Relaxed structures: Pb2Sn4CdHgTe8

In Pb2Sn4CdHgTe8, every Hg atom was replaced by Be, Mg or Zn. Each began in the structure of Pb2Sn4CdHgTe8, and the atoms and the lattice relaxed within its symmetry.

Pb2Sn4CdHgTe8 (Fmmm), relaxed in SOGGA (VASP):
{"group": "Fmmm", "cell": {"a": 8.801, "b": 12.49, "c": 17.494}, "sites": [["Cd", "4a", 0, 0, 0], ["Hg", "4b", 0, 0, 0.5], ["Pb", "8i", 0, 0, 0.2493], ["Sn", "16j", 0.25, 0.25, 0.1232], ["Te", "8c", 0, 0.25, 0.25], ["Te", "8h", 0, 0.2436, 0], ["Te", "16n", 0.25, 0, 0.3828]]}

Pb2Sn4BeCdTe8 (Fmmm), unstable to distortion according to a learned potential, relaxed in PBEsol (VASP):
{"group": "Fmmm", "cell": {"a": 8.713, "b": 12.482, "c": 17.44}, "sites": [["Be", "4b", 0, 0, 0.5], ["Cd", "4a", 0, 0, 0], ["Pb", "8i", 0, 0, 0.2467], ["Sn", "16j", 0.25, 0.25, 0.1225], ["Te", "8c", 0, 0.25, 0.25], ["Te", "8h", 0, 0.2475, 0], ["Te", "16n", 0.2196, 0, 0.3925]]}

Pb2Sn4BeCdTe8 (Fmmm), unstable to distortion according to a learned potential, relaxed in SOGGA (VASP):
{"group": "Fmmm", "cell": {"a": 8.607, "b": 12.396, "c": 17.39}, "sites": [["Be", "4b", 0, 0, 0.5], ["Cd", "4a", 0, 0, 0], ["Pb", "8i", 0, 0, 0.2451], ["Sn", "16j", 0.25, 0.25, 0.1225], ["Te", "8c", 0, 0.25, 0.25], ["Te", "8h", 0, 0.2342, 0.5], ["Te", "16n", 0.2272, 0, 0.3915]]}

Pb2Sn4MgCdTe8 (Fmmm), relaxed in PBEsol (VASP):
{"group": "Fmmm", "cell": {"a": 8.815, "b": 12.56, "c": 17.645}, "sites": [["Cd", "4a", 0, 0, 0], ["Mg", "4b", 0, 0, 0.5], ["Pb", "8i", 0, 0, 0.25], ["Sn", "16j", 0.25, 0.25, 0.1232], ["Te", "8c", 0, 0.25, 0.25], ["Te", "8h", 0, 0.2451, 0.5], ["Te", "16n", 0.2482, 0, 0.3847]]}

Pb2Sn4MgCdTe8 (Fmmm), relaxed in SOGGA (VASP):
{"group": "Fmmm", "cell": {"a": 8.769, "b": 12.483, "c": 17.533}, "sites": [["Cd", "4a", 0, 0, 0], ["Mg", "4b", 0, 0, 0.5], ["Pb", "8i", 0, 0, 0.25], ["Sn", "16j", 0.25, 0.25, 0.1232], ["Te", "8c", 0, 0.25, 0.25], ["Te", "8h", 0, 0.2459, 0.5], ["Te", "16n", 0.2481, 0, 0.3846]]}

Pb2Sn4ZnCdTe8 (Fmmm), unstable to distortion according to a learned potential, relaxed in PBEsol (VASP):
{"group": "Fmmm", "cell": {"a": 8.739, "b": 12.525, "c": 17.564}, "sites": [["Cd", "4a", 0, 0, 0], ["Pb", "8i", 0, 0, 0.2468], ["Sn", "16j", 0.25, 0.25, 0.1228], ["Te", "8c", 0, 0.25, 0.25], ["Te", "8h", 0, 0.2474, 0.5], ["Te", "16n", 0.2377, 0, 0.3873], ["Zn", "4b", 0, 0, 0.5]]}

Pb2Sn4ZnCdTe8 (Fmmm), unstable to distortion according to a learned potential, relaxed in SOGGA (VASP):
{"group": "Fmmm", "cell": {"a": 8.688, "b": 12.441, "c": 17.453}, "sites": [["Cd", "4a", 0, 0, 0], ["Pb", "8i", 0, 0, 0.2463], ["Sn", "16j", 0.25, 0.25, 0.1229], ["Te", "8c", 0, 0.25, 0.25], ["Te", "8h", 0, 0.2462, 0.5], ["Te", "16n", 0.2376, 0, 0.3873], ["Zn", "4b", 0, 0, 0.5]]}
